Relaxed structures: La2Co3PtAs4

One point defect at a time was put into La2Co3PtAs4: As vacancy (site 3 of 3); Co-on-La antisite. The perfect cell has 30 atoms. Its lattice was held, and the atoms relaxed.

La2Co3PtAs4 (P-4m2), spin-polarized, relaxed in r2SCAN:
{"group": "P-4m2", "cell": {"a": 4.263, "c": 9.575}, "sites": [["As", "1c", 0.5, 0.5, 0.5], ["As", "1d", 0, 0, 0.5], ["As", "2g", 0, 0.5, 0.1455], ["Co", "1a", 0, 0, 0], ["Co", "2g", 0, 0.5, 0.3938], ["La", "2g", 0, 0.5, 0.7439], ["Pt", "1b", 0.5, 0.5, 0]]}

A neutral As vacancy (site 3 of 3) in La2Co3PtAs4 (P-4m2), 30-atom cell, spin-polarized, relaxed in r2SCAN:
29
Lattice="-4.2634 -4.2634 0 -4.2634 8.5268 0 0 0 -9.5748" pbc="T T T"
Co -4.272 4.572 -9.522
Co -4.255 8.218 -9.522
As -6.375 -0.011 -8.179
As -2.152 0.011 -8.179
As -6.395 4.263 -8.196
La -4.243 -2.135 -7.145
La -4.284 2.135 -7.145
La -4.263 6.395 -7.069
Co -6.397 0.008 -5.816
Co -2.13 -0.008 -5.816
Co -6.395 4.263 -5.798
As -4.267 -4.242 -4.765
As -2.15 -2.135 -4.762
As -4.263 0 -4.797
As -6.376 2.135 -4.762
As -2.132 2.132 -4.798
As -4.26 4.242 -4.765
Co -4.263 6.395 -3.86
Co -4.276 -2.12 -3.756
Co -4.25 2.12 -3.756
La -6.377 -0.015 -2.452
La -2.15 0.015 -2.452
La -6.395 4.263 -2.451
As -4.23 -2.102 -1.368
As -4.297 2.102 -1.368
Pt -6.58 2.116 -0.072
Pt -6.211 6.411 -0.072
Co -4.263 0 -0.008
Pt -2.132 2.132 -0.005

A neutral As vacancy (site 3 of 3) in La2Co3PtAs4 (P-4m2), 30-atom cell, spin-polarized, relaxed in PBEsol:
29
Lattice="-4.192 -4.192 0 -4.1921 8.3841 0 0 0 -9.5574" pbc="T T T"
Pt -2.096 2.096 -9.555
Co -4.192 0 -9.545
Co -4.189 4.248 -9.512
Co -4.195 8.328 -9.512
As -6.261 0.002 -8.189
As -2.123 -0.002 -8.189
As -6.288 4.192 -8.239
La -4.17 -2.107 -7.143
La -4.214 2.107 -7.143
La -4.192 6.288 -7.074
Co -6.288 4.192 -5.867
Co -2.092 -0.009 -5.844
Co -2.1 4.201 -5.844
As -4.187 -4.172 -4.767
As -2.112 -2.101 -4.762
As -4.192 0 -4.771
As -6.272 2.101 -4.762
As -2.096 2.096 -4.776
As -4.197 4.172 -4.767
Co -4.192 6.288 -3.811
Co -4.193 -2.092 -3.69
Co -4.191 2.092 -3.69
La -2.085 0.012 -2.439
La -6.288 4.192 -2.426
La -2.107 4.18 -2.439
As -4.128 -2.08 -1.311
As -4.256 2.08 -1.311
Pt -6.586 2.085 -0.076
Pt -5.99 6.299 -0.076

A neutral Co-on-La antisite in La2Co3PtAs4 (P-4m2), 30-atom cell, spin-polarized, relaxed in r2SCAN:
30
Lattice="-4.2634 -4.2634 0 -4.2634 8.5268 0 0 0 -9.5748" pbc="T T T"
Co -4.322 -0.045 -9.553
Pt -6.527 2.102 -9.483
Pt -2.145 2.089 -9.543
Co -4.261 4.329 -9.543
Pt -6.338 6.324 -9.512
As -2.126 -0.04 -8.162
As -6.371 -0.021 -8.132
As -6.437 4.232 -8.129
Co -4.284 7.679 -7.252
La -4.255 -2.108 -7.104
La -4.285 2.105 -7.097
Co -2.13 -0.042 -5.8
Co -6.433 4.186 -5.808
Co -2.137 4.202 -5.774
As -4.262 -0.044 -4.755
As -6.424 2.064 -4.8
As -4.293 4.242 -4.826
As -6.38 6.33 -4.823
As -4.279 8.434 -4.815
As -2.153 2.087 -4.747
Co -4.256 -2.204 -3.76
Co -4.278 6.344 -3.767
Co -4.296 2.099 -3.738
La -6.393 4.223 -2.46
La -2.153 -0.034 -2.442
La -2.161 4.224 -2.437
As -4.257 -2.182 -1.371
As -4.286 6.423 -1.429
As -4.311 2.112 -1.341
Co -4.268 8.483 -0.025

A neutral Co-on-La antisite in La2Co3PtAs4 (P-4m2), 30-atom cell, spin-polarized, relaxed in PBEsol:
30
Lattice="-4.192 -4.192 0 -4.1921 8.3841 0 0 0 -9.5574" pbc="T T T"
Co -4.237 -0.035 -9.543
Pt -6.402 2.088 -9.471
Pt -2.109 2.081 -9.529
Co -4.209 4.197 -9.534
Pt -6.225 6.249 -9.489
As -2.11 -0.018 -8.157
As -6.258 4.183 -8.123
As -2.153 4.183 -8.13
Co -4.2 7.597 -7.25
La -4.196 -2.076 -7.087
La -4.219 2.058 -7.071
Co -2.085 -0.034 -5.827
Co -6.337 4.113 -5.834
Co -2.097 4.12 -5.801
As -6.326 2.021 -4.8
As -4.224 4.169 -4.821
As -6.266 6.222 -4.832
As -4.209 8.28 -4.804
As -4.185 -0.042 -4.743
As -2.116 2.05 -4.734
Co -4.175 -2.173 -3.721
Co -4.229 2.063 -3.681
Co -4.211 6.23 -3.711
La -6.299 4.149 -2.466
La -2.112 -0.035 -2.435
La -2.12 4.145 -2.442
As -4.179 -2.139 -1.357
As -4.21 6.265 -1.405
As -4.244 2.064 -1.318
Co -4.181 8.349 -0.019
